Relaxed structures: Y3Sc4N7

One point defect at a time was put into Y3Sc4N7: N vacancy (site 2 of 4); Y vacancy (site 2 of 2). The perfect cell has 28 atoms. Its lattice was held, and the atoms relaxed.

Y3Sc4N7 (Immm), relaxed in r2SCAN:
{"group": "Immm", "cell": {"a": 3.307, "b": 4.693, "c": 23.192}, "sites": [["N", "2d", 0, 0.5, 0], ["N", "4j", 0, 0.5, 0.1421], ["N", "4j", 0, 0.5, 0.2799], ["N", "4j", 0, 0.5, 0.4271], ["Sc", "4i", 0, 0, 0.2845], ["Sc", "4i", 0, 0, 0.4279], ["Y", "2a", 0, 0, 0], ["Y", "4i", 0, 0, 0.1446]]}

Y3Sc4N7 (Immm), relaxed in PBEsol:
{"group": "Immm", "cell": {"a": 3.284, "b": 4.657, "c": 23.017}, "sites": [["N", "2d", 0, 0.5, 0], ["N", "4j", 0, 0.5, 0.1422], ["N", "4j", 0, 0.5, 0.28], ["N", "4j", 0, 0.5, 0.4271], ["Sc", "4i", 0, 0, 0.2847], ["Sc", "4i", 0, 0, 0.4279], ["Y", "2a", 0, 0, 0], ["Y", "4i", 0, 0, 0.1447]]}

A neutral N vacancy (site 2 of 4) in Y3Sc4N7 (Immm), 28-atom cell, relaxed in r2SCAN:
27
Lattice="3.3075 4.6934 0 3.3075 -4.6934 0 -1.6537 -2.3467 -11.5958" pbc="T T T"
N 1.654 -4.693 -11.569
N 1.654 0 -11.567
N 0 -2.347 -9.908
Sc 0 -0.141 -9.925
Sc 3.308 0.141 -9.925
N 1.654 -4.693 -8.324
N 1.654 0 -8.326
Y 1.646 -2.346 -8.179
Y 1.662 2.346 -8.179
Sc 3.307 -4.684 -6.595
Sc 3.308 -0.009 -6.595
N 0 -2.347 -6.534
N 3.307 -2.347 -6.511
N 1.654 0 -5.099
N 4.961 0 -5.097
Sc 1.656 -2.347 -4.973
Sc 4.959 -2.346 -4.973
Y 0.001 -0.001 -3.374
Y 3.307 0.001 -3.374
N 3.307 -2.347 -3.301
N 3.307 2.347 -3.301
Sc 1.654 -2.356 -1.684
Sc 4.961 -2.338 -1.684
N 1.654 0 -1.655
N 4.961 0 -1.677
Y 0.006 0 -0.053
Y 3.302 0 -0.053

A neutral N vacancy (site 2 of 4) in Y3Sc4N7 (Immm), 28-atom cell, relaxed in PBEsol:
27
Lattice="3.2837 4.6568 0 3.2837 -4.6568 0 -1.6419 -2.3284 -11.5086" pbc="T T T"
N 1.642 -4.657 -11.476
N 1.642 0 -11.474
Sc 0 -0.143 -9.851
Sc 3.284 0.143 -9.851
N 0 -2.328 -9.834
N 1.642 -4.657 -8.264
N 1.642 0 -8.266
Y 1.634 -2.328 -8.114
Y 1.65 2.328 -8.114
Sc 3.283 -4.646 -6.549
N 0 -2.328 -6.492
N 3.284 -2.328 -6.463
Sc 3.284 -0.01 -6.549
N 1.642 0 -5.06
N 4.926 0 -5.057
Sc 1.644 -2.329 -4.931
Sc 4.923 -2.328 -4.931
Y 0.001 -0.001 -3.351
Y 3.283 0.001 -3.351
N 3.284 -2.328 -3.278
N 3.284 2.328 -3.277
Sc 1.643 -2.338 -1.673
Sc 4.925 -2.319 -1.673
N 4.926 0 -1.665
N 1.642 0 -1.637
Y 0.005 0 -0.054
Y 3.278 0 -0.054

A neutral Y vacancy (site 2 of 2) in Y3Sc4N7 (Immm), 28-atom cell, spin-polarized, relaxed in r2SCAN:
27
Lattice="3.3075 4.6934 0 3.3075 -4.6934 0 -1.6537 -2.3467 -11.5958" pbc="T T T"
N 1.656 -4.686 -11.576
N 1.652 -0.008 -11.576
Y 1.654 -2.347 -11.51
N -0.077 -2.348 -9.981
N 3.385 -2.346 -9.981
Sc 0 0 -9.875
Sc 3.307 0 -9.874
N 1.654 -4.793 -8.311
N 1.653 0.1 -8.311
Y 1.654 2.347 -8.209
Sc 0 0 -6.655
Sc 3.307 0 -6.649
N -0.083 -2.345 -6.412
N 3.391 -2.349 -6.412
Sc 1.654 -2.347 -5.178
N 1.656 -0.039 -5.111
N 4.959 0.039 -5.111
Sc 1.654 2.347 -4.992
Y 0 0 -3.395
Y 3.307 0 -3.373
N 3.333 -2.347 -3.227
N 3.281 2.347 -3.227
Sc 1.654 -2.347 -1.686
N 1.654 -0.011 -1.686
N 4.961 0.011 -1.686
Sc 1.654 2.347 -1.667
Y 0 0 -0.03

A neutral Y vacancy (site 2 of 2) in Y3Sc4N7 (Immm), 28-atom cell, spin-polarized, relaxed in PBEsol (doubtful):
27
Lattice="3.2837 4.6568 0 3.2837 -4.6568 0 -1.6419 -2.3284 -11.5086" pbc="T T T"
N 1.642 -4.646 -11.5
N 1.641 -0.011 -11.5
Y 1.642 -2.328 -11.402
N -0.084 -2.329 -9.909
N 3.367 -2.327 -9.909
Sc 0 0 -9.796
Sc 3.284 0 -9.796
N 1.643 -4.755 -8.242
N 1.641 0.098 -8.242
Y 1.642 2.328 -8.161
Sc 0 0 -6.616
Sc 3.284 0 -6.611
N -0.082 -2.327 -6.363
N 3.366 -2.33 -6.363
Sc 1.642 -2.328 -5.126
N 1.644 -0.04 -5.068
N 4.924 0.04 -5.068
Sc 1.642 2.328 -4.951
Y 0 0 -3.37
Y 3.284 0 -3.351
N 3.306 -2.329 -3.208
N 3.261 2.329 -3.208
Sc 1.642 -2.328 -1.665
N 1.648 -0.009 -1.678
N 4.919 0.009 -1.678
Sc 1.642 2.328 -1.65
Y 0 0 -0.021
